Relaxed structures: WB2

In WB2, one W atom in 16 was replaced by Fe, Sn or Au. All runs used one cell of 48 atoms, in which the atoms and the lattice relaxed.

Fe substituting for W in WB2 (P63/mmc), 1 in 16, spin-polarized, relaxed in r2SCAN:
{"group": "P3m1", "cell": {"a": 6.014, "c": 13.928}, "sites": [["B", "1a", 0, 0, 0.0223], ["B", "1a", 0, 0, 0.2492], ["B", "1a", 0, 0, 0.476], ["B", "1b", "1/3", "2/3", 0.2508], ["B", "1b", "1/3", "2/3", 0.7493], ["B", "1c", "2/3", "1/3", 0.5251], ["B", "1c", "2/3", "1/3", 0.7512], ["B", "1c", "2/3", "1/3", 0.9773], ["B", "3d", 0.0001, 0.5001, 0.2509], ["B", "3d", 0.1657, 0.3314, 0.7492], ["B", "3d", 0.1659, 0.3319, 0.5239], ["B", "3d", 0.1671, 0.3341, 0.9765], ["B", "3d", 0.3278, 0.1639, 0.7467], ["B", "3d", 0.3331, 0.1666, 0.2503], ["B", "3d", 0.5001, 0.0002, 0.023], ["B", "3d", 0.5001, 0.0002, 0.4784], ["Fe", "1a", 0, 0, 0.6254], ["W", "1a", 0, 0, 0.8622], ["W", "1c", "2/3", "1/3", 0.1366], ["W", "1c", "2/3", "1/3", 0.3661], ["W", "3d", 0.0037, 0.5018, 0.8647], ["W", "3d", 0.1649, 0.3299, 0.3655], ["W", "3d", 0.1668, 0.3337, 0.136], ["W", "3d", 0.5007, 0.0013, 0.6379]]}

Fe substituting for W in WB2 (P63/mmc), 1 in 16, spin-polarized, relaxed in PBEsol:
{"group": "P3m1", "cell": {"a": 5.986, "c": 13.899}, "sites": [["B", "1a", 0, 0, 0.0225], ["B", "1a", 0, 0, 0.2494], ["B", "1a", 0, 0, 0.4781], ["B", "1b", "1/3", "2/3", 0.2513], ["B", "1b", "1/3", "2/3", 0.7495], ["B", "1c", "2/3", "1/3", 0.5249], ["B", "1c", "2/3", "1/3", 0.7508], ["B", "1c", "2/3", "1/3", 0.9771], ["B", "3d", 0, 0.5, 0.0229], ["B", "3d", 0.0002, 0.5001, 0.478], ["B", "3d", 0.0003, 0.5002, 0.2509], ["B", "3d", 0.1652, 0.3305, 0.5249], ["B", "3d", 0.1655, 0.3311, 0.7488], ["B", "3d", 0.1669, 0.3337, 0.9763], ["B", "3d", 0.3283, 0.1641, 0.7467], ["B", "3d", 0.3329, 0.1665, 0.2504], ["Fe", "1a", 0, 0, 0.6264], ["W", "1a", 0, 0, 0.8627], ["W", "1c", "2/3", "1/3", 0.1363], ["W", "1c", "2/3", "1/3", 0.3658], ["W", "3d", 0.0037, 0.5019, 0.8641], ["W", "3d", 0.1646, 0.3291, 0.366], ["W", "3d", 0.1669, 0.3338, 0.1359], ["W", "3d", 0.5, 0.0001, 0.6368]]}

Fe substituting for W in WB2 (P63/mmc), 1 in 16, spin-polarized, relaxed in r2SCAN+rVV10:
{"group": "P3m1", "cell": {"a": 6.004, "c": 13.913}, "sites": [["B", "1a", 0, 0, 0.0224], ["B", "1a", 0, 0, 0.2492], ["B", "1a", 0, 0, 0.4761], ["B", "1b", "1/3", "2/3", 0.2508], ["B", "1b", "1/3", "2/3", 0.7492], ["B", "1c", "2/3", "1/3", 0.5252], ["B", "1c", "2/3", "1/3", 0.7512], ["B", "1c", "2/3", "1/3", 0.9772], ["B", "3d", 0.0001, 0.5001, 0.2509], ["B", "3d", 0.1657, 0.3314, 0.7491], ["B", "3d", 0.1658, 0.3317, 0.524], ["B", "3d", 0.167, 0.3341, 0.9764], ["B", "3d", 0.3278, 0.1639, 0.7467], ["B", "3d", 0.3331, 0.1666, 0.2503], ["B", "3d", 0.5001, 0.0002, 0.0231], ["B", "3d", 0.5001, 0.0002, 0.4783], ["Fe", "1a", 0, 0, 0.6256], ["W", "1a", 0, 0, 0.8623], ["W", "1c", "2/3", "1/3", 0.1366], ["W", "1c", "2/3", "1/3", 0.366], ["W", "3d", 0.0036, 0.5018, 0.8646], ["W", "3d", 0.165, 0.3299, 0.3655], ["W", "3d", 0.1668, 0.3337, 0.136], ["W", "3d", 0.5006, 0.0013, 0.6379]]}

Fe substituting for W in WB2 (P63/mmc), 1 in 16, spin-polarized, relaxed in HSE06:
{"group": "P3m1", "cell": {"a": 6.003, "c": 13.894}, "sites": [["B", "1a", 0, 0, 0.0226], ["B", "1a", 0, 0, 0.2487], ["B", "1a", 0, 0, 0.4747], ["B", "1b", "1/3", "2/3", 0.2505], ["B", "1b", "1/3", "2/3", 0.749], ["B", "1c", "2/3", "1/3", 0.5256], ["B", "1c", "2/3", "1/3", 0.7511], ["B", "1c", "2/3", "1/3", 0.9771], ["B", "3d", 0.0002, 0.5001, 0.2509], ["B", "3d", 0.1661, 0.3322, 0.75], ["B", "3d", 0.1666, 0.3332, 0.5232], ["B", "3d", 0.1671, 0.3343, 0.9763], ["B", "3d", 0.3279, 0.1639, 0.747], ["B", "3d", 0.3332, 0.1666, 0.2501], ["B", "3d", 0.5001, 0.0002, 0.0235], ["B", "3d", 0.5001, 0.0003, 0.4781], ["Fe", "1a", 0, 0, 0.626], ["W", "1a", 0, 0, 0.8622], ["W", "1c", "2/3", "1/3", 0.1372], ["W", "1c", "2/3", "1/3", 0.3664], ["W", "3d", 0.0039, 0.5019, 0.8651], ["W", "3d", 0.1648, 0.3296, 0.3648], ["W", "3d", 0.1671, 0.3342, 0.1361], ["W", "3d", 0.5009, 0.0018, 0.6381]]}

Sn substituting for W in WB2 (P63/mmc), 1 in 16, relaxed in r2SCAN:
{"group": "P3m1", "cell": {"a": 6.015, "c": 14.169}, "sites": [["B", "1a", 0, 0, 0.0236], ["B", "1a", 0, 0, 0.2486], ["B", "1a", 0, 0, 0.4631], ["B", "1b", "1/3", "2/3", 0.2455], ["B", "1b", "1/3", "2/3", 0.7513], ["B", "1c", "2/3", "1/3", 0.5236], ["B", "1c", "2/3", "1/3", 0.7514], ["B", "1c", "2/3", "1/3", 0.9785], ["B", "3d", 0.1668, 0.3335, 0.9794], ["B", "3d", 0.1674, 0.3349, 0.756], ["B", "3d", 0.1764, 0.3528, 0.5158], ["B", "3d", 0.3308, 0.1654, 0.7546], ["B", "3d", 0.3335, 0.1667, 0.2493], ["B", "3d", 0.5002, 0.0003, 0.0247], ["B", "3d", 0.5002, 0.0003, 0.2493], ["B", "3d", 0.5013, 0.0026, 0.4771], ["Sn", "1a", 0, 0, 0.6171], ["W", "1a", 0, 0, 0.8677], ["W", "1c", "2/3", "1/3", 0.1363], ["W", "1c", "2/3", "1/3", 0.3646], ["W", "3d", 0.0019, 0.501, 0.8695], ["W", "3d", 0.1662, 0.3323, 0.1358], ["W", "3d", 0.1691, 0.3381, 0.3622], ["W", "3d", 0.5006, 0.0013, 0.636]]}

Sn substituting for W in WB2 (P63/mmc), 1 in 16, relaxed in PBEsol:
{"group": "P3m1", "cell": {"a": 5.998, "c": 14.132}, "sites": [["B", "1a", 0, 0, 0.0238], ["B", "1a", 0, 0, 0.2488], ["B", "1a", 0, 0, 0.4631], ["B", "1b", "1/3", "2/3", 0.2458], ["B", "1b", "1/3", "2/3", 0.7514], ["B", "1c", "2/3", "1/3", 0.5238], ["B", "1c", "2/3", "1/3", 0.7513], ["B", "1c", "2/3", "1/3", 0.9784], ["B", "3d", 0.1667, 0.3334, 0.9791], ["B", "3d", 0.1675, 0.3349, 0.7559], ["B", "3d", 0.1766, 0.3533, 0.5161], ["B", "3d", 0.331, 0.1655, 0.7544], ["B", "3d", 0.3335, 0.1667, 0.2493], ["B", "3d", 0.5001, 0.0003, 0.0248], ["B", "3d", 0.5002, 0.0003, 0.2493], ["B", "3d", 0.5015, 0.003, 0.4769], ["Sn", "1a", 0, 0, 0.6173], ["W", "1a", 0, 0, 0.8674], ["W", "1c", "2/3", "1/3", 0.1362], ["W", "1c", "2/3", "1/3", 0.3645], ["W", "3d", 0.0016, 0.5008, 0.8692], ["W", "3d", 0.1661, 0.3323, 0.1358], ["W", "3d", 0.1691, 0.3381, 0.3622], ["W", "3d", 0.5004, 0.0008, 0.6363]]}

Sn substituting for W in WB2 (P63/mmc), 1 in 16, relaxed in r2SCAN+rVV10:
{"group": "P3m1", "cell": {"a": 6.006, "c": 14.152}, "sites": [["B", "1a", 0, 0, 0.0237], ["B", "1a", 0, 0, 0.2487], ["B", "1a", 0, 0, 0.4632], ["B", "1b", "1/3", "2/3", 0.2456], ["B", "1b", "1/3", "2/3", 0.7513], ["B", "1c", "2/3", "1/3", 0.5237], ["B", "1c", "2/3", "1/3", 0.7513], ["B", "1c", "2/3", "1/3", 0.9784], ["B", "3d", 0.1668, 0.3335, 0.9793], ["B", "3d", 0.1674, 0.3348, 0.7559], ["B", "3d", 0.1763, 0.3526, 0.5159], ["B", "3d", 0.3308, 0.1654, 0.7545], ["B", "3d", 0.3335, 0.1667, 0.2493], ["B", "3d", 0.5002, 0.0003, 0.0248], ["B", "3d", 0.5002, 0.0003, 0.2494], ["B", "3d", 0.5013, 0.0026, 0.477], ["Sn", "1a", 0, 0, 0.6173], ["W", "1a", 0, 0, 0.8677], ["W", "1c", "2/3", "1/3", 0.1363], ["W", "1c", "2/3", "1/3", 0.3646], ["W", "3d", 0.0019, 0.501, 0.8694], ["W", "3d", 0.1662, 0.3324, 0.1358], ["W", "3d", 0.1691, 0.3381, 0.3622], ["W", "3d", 0.5006, 0.0012, 0.6361]]}

Sn substituting for W in WB2 (P63/mmc), 1 in 16, relaxed in HSE06:
{"group": "P3m1", "cell": {"a": 6.004, "c": 14.102}, "sites": [["B", "1a", 0, 0, 0.0237], ["B", "1a", 0, 0, 0.2487], ["B", "1a", 0, 0, 0.4633], ["B", "1b", "1/3", "2/3", 0.2455], ["B", "1b", "1/3", "2/3", 0.7509], ["B", "1c", "2/3", "1/3", 0.5242], ["B", "1c", "2/3", "1/3", 0.7511], ["B", "1c", "2/3", "1/3", 0.9779], ["B", "3d", 0.1668, 0.3336, 0.9789], ["B", "3d", 0.1675, 0.335, 0.7558], ["B", "3d", 0.1766, 0.3531, 0.5161], ["B", "3d", 0.3306, 0.1653, 0.7544], ["B", "3d", 0.3336, 0.1668, 0.2493], ["B", "3d", 0.5001, 0.0003, 0.2495], ["B", "3d", 0.5002, 0.0004, 0.0249], ["B", "3d", 0.5013, 0.0027, 0.4769], ["Sn", "1a", 0, 0, 0.6173], ["W", "1a", 0, 0, 0.8673], ["W", "1c", "2/3", "1/3", 0.1365], ["W", "1c", "2/3", "1/3", 0.3647], ["W", "3d", 0.0023, 0.5012, 0.8692], ["W", "3d", 0.1663, 0.3326, 0.1359], ["W", "3d", 0.169, 0.338, 0.3621], ["W", "3d", 0.5007, 0.0015, 0.6366]]}

Au substituting for W in WB2 (P63/mmc), 1 in 16, relaxed in r2SCAN:
{"group": "P3m1", "cell": {"a": 6.034, "c": 14.062}, "sites": [["Au", "1a", 0, 0, 0.6048], ["B", "1a", 0, 0, 0.0236], ["B", "1a", 0, 0, 0.247], ["B", "1a", 0, 0, 0.4587], ["B", "1b", "1/3", "2/3", 0.248], ["B", "1b", "1/3", "2/3", 0.7519], ["B", "1c", "2/3", "1/3", 0.5262], ["B", "1c", "2/3", "1/3", 0.7539], ["B", "1c", "2/3", "1/3", 0.9792], ["B", "3d", 0.1665, 0.3329, 0.7537], ["B", "3d", 0.1672, 0.3344, 0.9784], ["B", "3d", 0.1766, 0.3533, 0.5186], ["B", "3d", 0.3283, 0.1641, 0.7511], ["B", "3d", 0.3331, 0.1666, 0.2493], ["B", "3d", 0.5002, 0.0003, 0.0246], ["B", "3d", 0.5002, 0.0004, 0.2504], ["B", "3d", 0.5014, 0.0029, 0.4786], ["W", "1a", 0, 0, 0.8647], ["W", "1c", "2/3", "1/3", 0.1376], ["W", "1c", "2/3", "1/3", 0.3662], ["W", "3d", 0.0059, 0.5029, 0.8684], ["W", "3d", 0.1653, 0.3306, 0.3627], ["W", "3d", 0.1668, 0.3337, 0.1365], ["W", "3d", 0.5007, 0.0014, 0.6404]]}

Au substituting for W in WB2 (P63/mmc), 1 in 16, relaxed in PBEsol:
{"group": "P3m1", "cell": {"a": 6.013, "c": 14.03}, "sites": [["Au", "1a", 0, 0, 0.6064], ["B", "1a", 0, 0, 0.0238], ["B", "1a", 0, 0, 0.2473], ["B", "1a", 0, 0, 0.4595], ["B", "1b", "1/3", "2/3", 0.248], ["B", "1b", "1/3", "2/3", 0.7519], ["B", "1c", "2/3", "1/3", 0.526], ["B", "1c", "2/3", "1/3", 0.7534], ["B", "1c", "2/3", "1/3", 0.9788], ["B", "3d", 0.1665, 0.333, 0.7536], ["B", "3d", 0.1671, 0.3342, 0.9782], ["B", "3d", 0.1761, 0.3521, 0.519], ["B", "3d", 0.3285, 0.1642, 0.7511], ["B", "3d", 0.3331, 0.1666, 0.2494], ["B", "3d", 0.5001, 0.0003, 0.0247], ["B", "3d", 0.5002, 0.0003, 0.2504], ["B", "3d", 0.5014, 0.0029, 0.4783], ["W", "1a", 0, 0, 0.8648], ["W", "1c", "2/3", "1/3", 0.1375], ["W", "1c", "2/3", "1/3", 0.3659], ["W", "3d", 0.0052, 0.5026, 0.8681], ["W", "3d", 0.1655, 0.3311, 0.3628], ["W", "3d", 0.1668, 0.3335, 0.1365], ["W", "3d", 0.5005, 0.001, 0.64]]}

Au substituting for W in WB2 (P63/mmc), 1 in 16, relaxed in r2SCAN+rVV10:
{"group": "P3m1", "cell": {"a": 6.023, "c": 14.049}, "sites": [["Au", "1a", 0, 0, 0.6052], ["B", "1a", 0, 0, 0.0236], ["B", "1a", 0, 0, 0.2471], ["B", "1a", 0, 0, 0.4588], ["B", "1b", "1/3", "2/3", 0.248], ["B", "1b", "1/3", "2/3", 0.752], ["B", "1c", "2/3", "1/3", 0.5262], ["B", "1c", "2/3", "1/3", 0.7538], ["B", "1c", "2/3", "1/3", 0.9791], ["B", "3d", 0.1665, 0.3329, 0.7536], ["B", "3d", 0.1672, 0.3343, 0.9783], ["B", "3d", 0.1765, 0.353, 0.5187], ["B", "3d", 0.3283, 0.1641, 0.7511], ["B", "3d", 0.3331, 0.1666, 0.2494], ["B", "3d", 0.5002, 0.0003, 0.0247], ["B", "3d", 0.5002, 0.0004, 0.2504], ["B", "3d", 0.5014, 0.0029, 0.4785], ["W", "1a", 0, 0, 0.8648], ["W", "1c", "2/3", "1/3", 0.1376], ["W", "1c", "2/3", "1/3", 0.3661], ["W", "3d", 0.0057, 0.5029, 0.8684], ["W", "3d", 0.1654, 0.3308, 0.3627], ["W", "3d", 0.1668, 0.3337, 0.1365], ["W", "3d", 0.5007, 0.0013, 0.6402]]}

Au substituting for W in WB2 (P63/mmc), 1 in 16, relaxed in HSE06:
{"group": "P3m1", "cell": {"a": 6.023, "c": 13.996}, "sites": [["Au", "1a", 0, 0, 0.6062], ["B", "1a", 0, 0, 0.0237], ["B", "1a", 0, 0, 0.2468], ["B", "1a", 0, 0, 0.4593], ["B", "1b", "1/3", "2/3", 0.2482], ["B", "1b", "1/3", "2/3", 0.7514], ["B", "1c", "2/3", "1/3", 0.5267], ["B", "1c", "2/3", "1/3", 0.7538], ["B", "1c", "2/3", "1/3", 0.9789], ["B", "3d", 0.1665, 0.333, 0.7535], ["B", "3d", 0.1674, 0.3347, 0.9778], ["B", "3d", 0.1764, 0.3528, 0.5189], ["B", "3d", 0.3276, 0.1638, 0.7505], ["B", "3d", 0.333, 0.1665, 0.2492], ["B", "3d", 0.5001, 0.0002, 0.2506], ["B", "3d", 0.5001, 0.0003, 0.0248], ["B", "3d", 0.5016, 0.0031, 0.4784], ["W", "1a", 0, 0, 0.8641], ["W", "1c", "2/3", "1/3", 0.138], ["W", "1c", "2/3", "1/3", 0.3664], ["W", "3d", 0.0067, 0.5033, 0.8681], ["W", "3d", 0.1646, 0.3292, 0.3627], ["W", "3d", 0.167, 0.3339, 0.1366], ["W", "3d", 0.5008, 0.0017, 0.6409]]}
